WRu2 (P-1)

This crystal was derived from WMo2 (P-1) by replacing Mo by Ru.

r2SCAN: meta-GGA DFT (our DFT code), gave the structure
HSE06: hybrid DFT (our DFT code), relaxed for itself
PBEsol: plane-wave DFT (our DFT code), relaxed for itself
HISS: hybrid DFT (our DFT code), relaxed for itself

Computing times, on virtual CPUs of a shared AMD EPYC server
Method | k-points | One run
r2SCAN (our DFT code) | 15×8×6 | 2.8 min on 1 CPU
PBEsol (our DFT code) | 15×8×6 | 87 s on 1 CPU
TM (VASP) | 15×8×6 | not given
r2SCAN+SOC (our DFT code) | 15×8×6 | 86 s on 4 CPUs
HSE06 (our DFT code) | 12×7×5 | 55 s on 6 CPUs
HISS (our DFT code) | 12×7×5 | 84 s on 6 CPUs
One run is the wall time to compute the 6-atom cell from scratch, at fixed geometry with those k-points, plus any analysis of its bands, orbitals and charges, which differs between methods.

A machine-learned potential finds that this structure, once disturbed, distorts and gains at least 7 meV per atom. HSE06 tends to make a metal's bands too wide and its moments too large, so a GGA is often nearer to measurement. HISS tends to make a metal's bands too wide and its moments too large, so a GGA is often nearer to measurement. HISS is a doubly range-separated hybrid on PBE, with exact exchange only at middle range. The density of states is a broadened average over interpolated bands, and can be 20% or more from the value at the Fermi level itself.

The crystal is triclinic (P-1). Its primitive cell in POSCAR format:
WRu2
1.0
-2.7221 0.106 0.1042
-1.1414 1.0148 5.0137
-1.1734 6.4946 0.1085
Ru W
4 2
Direct
0.1359 0.2518 0.4827
0.8641 0.7482 0.5173
0.3941 0.3798 0.8269
0.6059 0.6202 0.1731
0.9304 0.0962 0.1704
0.0696 0.9038 0.8296

Formation energy (eV/atom): r2SCAN gives 0.136, HSE06 gives 0.126, PBEsol gives 0.129
Volume per atom (Å³): r2SCAN gives 14.51, HSE06 gives 14.30, PBEsol gives 14.33, HISS gives 14.16
Bulk modulus (GPa): HSE06 gives 326, PBEsol gives 318
Density of states at E_F (states/eV per atom): r2SCAN gives 0.72, HSE06 gives 0.56, PBEsol gives 0.75, HISS gives 0.55
Shear modulus (GPa): HSE06 gives 137, PBEsol gives 118
Debye temperature from elasticity (K): HSE06 gives 415, PBEsol gives 387

It has no band gap in r2SCAN, and the states at the Fermi level are mainly Ru d and W d. It has none in HSE06 or HISS either.

At 0 K, r2SCAN finds no imaginary vibration at the zone centre. The machine-learned potential MACE-MPA-0 relaxes the crystal into a higher symmetry, or very nearly so. In r2SCAN it is unstable against its elements.